Crystal record: Ca6AuMg (C2/m)

This crystal was derived from Ca6AuAl (C2/m; itself made from Li3Hg by substitution) by replacing Al by Mg.

How was it computed?
We optimised the atoms and lattice with plane-wave PBE in VASP, keeping the symmetry. For comparison we relaxed it with the machine-learned potential PET-OMAD-S.

Computing times, on virtual CPUs of a shared server
Method | k-points | One run
PBE (VASP) | 7×7×5 | 4.4 min on 2 CPUs
PET-OMAD-S | n/a | under 1 s on 1 CPU
One run is the wall time to compute the 8-atom cell from scratch, at fixed geometry with those k-points, plus any analysis of its bands, orbitals and charges, which differs between methods.

The density of states is a broadened average over interpolated bands, and can be 20% or more from the value at the Fermi level itself.

Where are the atoms?
data_Ca6AuMg
_symmetry_space_group_name_H-M 'C2/m'
_symmetry_Int_Tables_number 12
_cell_length_a 12.434
_cell_length_b 5.8
_cell_length_c 8.148
_cell_angle_alpha 90
_cell_angle_beta 108.8
_cell_angle_gamma 90
loop_
_atom_site_label
_atom_site_fract_x
_atom_site_fract_y
_atom_site_fract_z
Mg1 0 0 0
Ca1 0.198 0 0.3698
Ca2 0.7822 0 0.157
Ca3 0.4934 0 0.2703
Au1 0 0 0.5

What does the calculation predict?
Property | PBE | PET-OMAD-S
Formation energy (eV/atom) | −0.170 | −0.158
Volume per atom (Å³) | 34.77 | 33.19
Bulk modulus (GPa) | n/a | 22
Density of states at E_F (states/eV per atom) | 1.16 | n/a

It has no band gap in PBE.

What is known of its stability?
At 0 K, PET-OMAD-S finds a vibration that is very soft or unstable.